Crystal record: RbGa3C5 (Amm2)

This crystal was built from CsB3C5 (Amm2; itself made from CsC8 by substitution) by replacing Cs by Rb, then replacing B by Ga.

PBEsol: plane-wave DFT (VASP), gave the structure

Computing times, on virtual CPUs of a shared server
Method | k-points | One run
PBEsol (VASP) | 5×7×7 | 3.3 min on 2 CPUs
One run is the wall time to compute the 9-atom cell from scratch, at fixed geometry with those k-points, plus any analysis of its bands, orbitals and charges, which differs between methods.

An atom moved by 0.9 Å as the cell relaxed, so its bonds may not be those that it was built with. The cell's proportions changed by 47% as it relaxed. A machine-learned potential finds that this structure, once disturbed, distorts and gains at least 188 meV per atom. The density of states is a broadened average over interpolated bands, and can be 20% or more from the value at the Fermi level itself. The formation energy's elemental references include diamond-cubic C.

Method | Formation energy (eV/atom) | Volume per atom (Å³) | Density of states at E_F (states/eV per atom)
PBEsol | 0.771 | 22.53 | 0.33

It has no band gap in PBEsol, and the states at the Fermi level are mainly C p and Ga p. The machine-learned potential MACE-MPA-0 has no result, as it relaxes the parent to another structure.

In PBEsol it is unstable against its elements.

data_RbGa3C5
_symmetry_space_group_name_H-M 'Amm2'
_symmetry_Int_Tables_number 38
_cell_length_a 5.968
_cell_length_b 4.871
_cell_length_c 13.946
_cell_angle_alpha 90
_cell_angle_beta 90
_cell_angle_gamma 90
loop_
_atom_site_label
_atom_site_fract_x
_atom_site_fract_y
_atom_site_fract_z
Ga1 0 0.2451 0.0512
Ga2 0 0 0.7156
C1 0 0 0.249
C2 0 0.2461 0.4052
C3 0 0 0.8622
C4 0 0 0.3498
Rb1 0.5 0 0.9103